Relaxed structures: Fe3Ge

In Fe3Ge, every Ge atom was replaced by Si, Ga or Sn. Each began in the structure of Fe3Ge, and the atoms and the lattice relaxed within its symmetry.

Fe3Ge (Pm-3m), spin-polarized, relaxed in PW91 (GPAW):
{"group": "Pm-3m", "cell": {"a": 3.646}, "sites": [["Fe", "3c", 0, 0.5, 0.5], ["Ge", "1a", 0, 0, 0]]}

Fe3Ge (Pm-3m), spin-polarized, relaxed in LDA (CP2K):
{"group": "Pm-3m", "cell": {"a": 3.549}, "sites": [["Fe", "3c", 0, 0.5, 0.5], ["Ge", "1a", 0, 0, 0]]}

Fe3Si (Pm-3m), spin-polarized, relaxed in PBE (VASP):
{"group": "Pm-3m", "cell": {"a": 3.571}, "sites": [["Fe", "3c", 0, 0.5, 0.5], ["Si", "1a", 0, 0, 0]]}

Fe3Si (Pm-3m), spin-polarized, relaxed in r2SCAN (VASP):
{"group": "Pm-3m", "cell": {"a": 3.595}, "sites": [["Fe", "3c", 0, 0.5, 0.5], ["Si", "1a", 0, 0, 0]]}

Fe3Sn (Pm-3m), spin-polarized, relaxed in PBE (VASP):
{"group": "Pm-3m", "cell": {"a": 3.812}, "sites": [["Fe", "3c", 0, 0.5, 0.5], ["Sn", "1a", 0, 0, 0]]}

Fe3Sn (Pm-3m), spin-polarized, relaxed in PW91 (GPAW):
{"group": "Pm-3m", "cell": {"a": 3.811}, "sites": [["Fe", "3c", 0, 0.5, 0.5], ["Sn", "1a", 0, 0, 0]]}

Fe3Sn (Pm-3m), spin-polarized, relaxed in LDA (CP2K):
{"group": "Pm-3m", "cell": {"a": 3.717}, "sites": [["Fe", "3c", 0, 0.5, 0.5], ["Sn", "1a", 0, 0, 0]]}

Fe3Si (Pm-3m), held on the lattice of Fe3Ge, spin-polarized, relaxed in PBE (VASP):
{"group": "Pm-3m", "cell": {"a": 3.637}, "sites": [["Fe", "3c", 0, 0.5, 0.5], ["Si", "1a", 0, 0, 0]]}

Fe3Si (Pm-3m), held on the lattice of Fe3Ge, spin-polarized, relaxed in r2SCAN (VASP):
{"group": "Pm-3m", "cell": {"a": 3.665}, "sites": [["Fe", "3c", 0, 0.5, 0.5], ["Si", "1a", 0, 0, 0]]}
